Relaxed structures: Ba2ZrNbO6

In Ba2ZrNbO6, one Nb atom in 4 was replaced by Fe or Sb. All runs used one cell of 40 atoms, in which the atoms and the lattice relaxed.

Fe substituting for Nb in Ba2ZrNbO6 (Fm-3m), 1 in 4, relaxed in PBE (Quantum ESPRESSO) (doubtful):
{"group": "Pm-3m", "cell": {"a": 8.312}, "sites": [["Ba", "8g", 0.259, 0.259, 0.259], ["Fe", "1b", 0.5, 0.5, 0.5], ["Nb", "3d", 0, 0, 0.5], ["O", "6e", 0, 0, 0.2561], ["O", "6f", 0.2511, 0.5, 0.5], ["O", "12h", 0, 0.2431, 0.5], ["Zr", "1a", 0, 0, 0], ["Zr", "3c", 0, 0.5, 0.5]]}

Sb substituting for Nb in Ba2ZrNbO6 (Fm-3m), 1 in 4, relaxed in PBE (Quantum ESPRESSO):
{"group": "Pm-3m", "cell": {"a": 8.444}, "sites": [["Ba", "8g", 0.2494, 0.2494, 0.2494], ["Nb", "3d", 0, 0, 0.5], ["O", "6e", 0, 0, 0.2544], ["O", "6f", 0.2368, 0.5, 0.5], ["O", "12h", 0, 0.2417, 0.5], ["Sb", "1b", 0.5, 0.5, 0.5], ["Zr", "1a", 0, 0, 0], ["Zr", "3c", 0, 0.5, 0.5]]}
